Relaxed structures: HfMoC

In HfMoC, every Mo atom was replaced by Ti, V or Nb. Each began in the structure of HfMoC, and the atoms and the lattice relaxed within its symmetry.

HfMoC (Fmmm), relaxed in optB88-vdW (VASP):
{"group": "Fmmm", "cell": {"a": 5.17, "b": 7.795, "c": 7.828}, "sites": [["C", "8f", 0.25, 0.25, 0.25], ["Hf", "8h", 0, 0.1792, 0], ["Mo", "8i", 0, 0, 0.3223]]}

HfMoC (Fmmm), relaxed in r2SCAN (our DFT code):
{"group": "Fmmm", "cell": {"a": 5.105, "b": 7.794, "c": 7.842}, "sites": [["C", "8f", 0.25, 0.25, 0.25], ["Hf", "8h", 0, 0.1779, 0], ["Mo", "8i", 0, 0, 0.3235]]}

HfMoC (Fmmm), relaxed in r2SCAN-L (VASP):
{"group": "Fmmm", "cell": {"a": 5.14, "b": 7.827, "c": 7.827}, "sites": [["C", "8f", 0.25, 0.25, 0.25], ["Hf", "8h", 0, 0.1782, 0], ["Mo", "8i", 0, 0, 0.3234]]}

HfMoC (Fmmm), relaxed in HSE06 (our DFT code):
{"group": "Fmmm", "cell": {"a": 5.085, "b": 7.759, "c": 7.839}, "sites": [["C", "8f", 0.25, 0.25, 0.25], ["Hf", "8h", 0, 0.1793, 0], ["Mo", "8i", 0, 0, 0.3217]]}

HfTiC (Fmmm), relaxed in r2SCAN (our DFT code):
{"group": "Fmmm", "cell": {"a": 4.925, "b": 7.991, "c": 8.015}, "sites": [["C", "8f", 0.25, 0.25, 0.25], ["Hf", "8h", 0, 0.172, 0], ["Ti", "8i", 0, 0, 0.3303]]}

HfTiC (Fmmm), relaxed in HSE06 (our DFT code):
{"group": "Fmmm", "cell": {"a": 4.864, "b": 8.029, "c": 8.035}, "sites": [["C", "8f", 0.25, 0.25, 0.25], ["Hf", "8h", 0, 0.1706, 0], ["Ti", "8i", 0, 0, 0.3315]]}

HfVC (Fmmm), relaxed in r2SCAN (our DFT code):
{"group": "Fmmm", "cell": {"a": 4.906, "b": 7.734, "c": 7.754}, "sites": [["C", "8f", 0.25, 0.25, 0.25], ["Hf", "8h", 0, 0.1728, 0], ["V", "8i", 0, 0, 0.334]]}

HfVC (Fmmm), relaxed in HSE06 (our DFT code):
{"group": "Fmmm", "cell": {"a": 4.88, "b": 7.718, "c": 7.756}, "sites": [["C", "8f", 0.25, 0.25, 0.25], ["Hf", "8i", 0, 0, 0.1723], ["V", "8h", 0, 0.1624, 0.5]]}

HfNbC (Fmmm), relaxed in optB88-vdW (VASP):
{"group": "Fmmm", "cell": {"a": 5.149, "b": 8.028, "c": 8.086}, "sites": [["C", "8f", 0.25, 0.25, 0.25], ["Hf", "8i", 0, 0, 0.1747], ["Nb", "8h", 0, 0.171, 0.5]]}

HfNbC (Fmmm), relaxed in r2SCAN (our DFT code):
{"group": "Fmmm", "cell": {"a": 5.096, "b": 8.035, "c": 8.064}, "sites": [["C", "8f", 0.25, 0.25, 0.25], ["Hf", "8i", 0, 0, 0.1738], ["Nb", "8h", 0, 0.1703, 0.5]]}

HfNbC (Fmmm), relaxed in r2SCAN-L (VASP):
{"group": "Fmmm", "cell": {"a": 5.114, "b": 8.026, "c": 8.082}, "sites": [["C", "8f", 0.25, 0.25, 0.25], ["Hf", "8i", 0, 0, 0.174], ["Nb", "8h", 0, 0.1703, 0.5]]}

HfNbC (Fmmm), relaxed in HSE06 (our DFT code):
{"group": "Fmmm", "cell": {"a": 5.065, "b": 8.044, "c": 8.047}, "sites": [["C", "8f", 0.25, 0.25, 0.25], ["Hf", "8i", 0, 0, 0.174], ["Nb", "8h", 0, 0.1701, 0.5]]}

HfTiC (Fmmm), held on the lattice of HfMoC, relaxed in PBEsol (our DFT code):
{"group": "Fmmm", "cell": {"a": 5.056, "b": 7.709, "c": 7.829}, "sites": [["C", "8f", 0.25, 0.25, 0.25], ["Hf", "8h", 0, 0.1742, 0], ["Ti", "8i", 0, 0, 0.3286]]}

HfTiC (Fmmm), held on the lattice of HfMoC, relaxed in r2SCAN (our DFT code):
{"group": "Fmmm", "cell": {"a": 5.105, "b": 7.794, "c": 7.842}, "sites": [["C", "8f", 0.25, 0.25, 0.25], ["Hf", "8h", 0, 0.1748, 0], ["Ti", "8i", 0, 0, 0.3292]]}

HfTiC (Fmmm), held on the lattice of HfMoC, relaxed in HSE06 (our DFT code):
{"group": "Fmmm", "cell": {"a": 5.087, "b": 7.76, "c": 7.837}, "sites": [["C", "8f", 0.25, 0.25, 0.25], ["Hf", "8h", 0, 0.1753, 0], ["Ti", "8i", 0, 0, 0.3291]]}
